Relaxed structures: Sn2Si3Ge5

One point defect at a time was put into Sn2Si3Ge5: Si vacancy (site 1 of 3); Ge vacancy (site 5 of 5). The perfect cell has 30 atoms. Its lattice was held, and the atoms relaxed.

Sn2Si3Ge5 (Cm), relaxed in PBE (VASP):
{"group": "Cm", "cell": {"a": 7.152, "b": 4.129, "c": 17.088, "beta": 98.02}, "sites": [["Ge", "2a", 0.048, 0.5, 0.644], ["Ge", "2a", 0.152, 0, 0.456], ["Ge", "2a", 0.2565, 0.5, 0.2691], ["Ge", "2a", 0.3504, 0, 0.0513], ["Ge", "2a", 0.4439, 0.5, 0.8318], ["Si", "2a", 0.0959, 0.5, 0.7878], ["Si", "2a", 0.1999, 0, 0.5997], ["Si", "2a", 0.3038, 0.5, 0.4116], ["Sn", "2a", 0.4028, 0, 0.2083], ["Sn", "2a", 0.4968, 0.5, 0.9904]]}

A neutral Si vacancy (site 1 of 3) in Sn2Si3Ge5 (Cm), 30-atom cell, relaxed in PBE (VASP):
29
Lattice="0 7.1524 0 6.1942 -3.5762 0 -2.0647 -1.1921 -16.921" pbc="T T T"
Sn 2.052 -1.2 -16.709
Sn 0.002 2.43 -16.71
Sn -2.024 5.94 -16.71
Ge 2.074 -1.187 -13.998
Ge -0.001 2.377 -14
Ge 4.123 2.387 -14
Si 4.13 -2.384 -13.232
Si 2.065 1.193 -13.232
Si -0.002 4.767 -13.244
Ge 4.126 -2.389 -10.78
Ge 2.059 1.191 -10.78
Ge -0.01 4.762 -10.787
Si 0.001 -0.009 -10.021
Si 4.113 -0.01 -10.01
Si 2.057 3.582 -10.021
Ge -0.02 -0.008 -7.574
Ge 4.116 -0.008 -7.553
Ge 2.048 3.563 -7.574
Si -0.011 2.37 -6.849
Si 4.112 2.382 -6.849
Ge 2.032 -1.211 -6.555
Ge 0.025 2.371 -4.418
Ge 4.13 2.413 -4.418
Sn 3.759 -2.128 -3.581
Sn 2.102 0.743 -3.581
Sn 0.402 5 -3.642
Ge 4.154 -2.388 -0.892
Ge 2.074 1.215 -0.892
Ge -0.004 4.766 -0.93

A neutral Ge vacancy (site 5 of 5) in Sn2Si3Ge5 (Cm), 30-atom cell, relaxed in PBE (VASP):
29
Lattice="0 7.1524 0 6.1942 -3.5762 0 -2.0647 -1.1921 -16.921" pbc="T T T"
Sn 2.065 -1.192 -14.477
Ge 0.001 2.383 -14.29
Ge 4.129 2.386 -14.29
Si 4.224 -2.437 -13.522
Si 2.066 1.3 -13.522
Si -0.095 4.714 -13.524
Ge 4.122 -2.378 -11.058
Ge 2.066 1.182 -11.058
Ge 0.007 4.772 -11.058
Si -0.001 0.001 -10.284
Si 4.132 0.001 -10.271
Si 2.065 3.575 -10.284
Ge -0.002 0 -7.825
Ge 4.13 0 -7.798
Ge 2.063 3.575 -7.825
Si 2.051 -1.2 -7.029
Si 0.012 2.377 -7.027
Si 4.129 2.398 -7.027
Ge 2.074 -1.187 -4.595
Ge -0.011 2.391 -4.592
Ge 4.13 2.371 -4.592
Sn 4.129 -2.371 -3.423
Sn 2.076 1.185 -3.423
Sn -0.009 4.763 -3.421
Ge 4.127 -1.765 -0.73
Ge 2.6 0.881 -0.73
Ge 5.66 0.883 -0.726
Sn 0.001 0.002 -0.096
Sn 2.067 3.576 -0.096
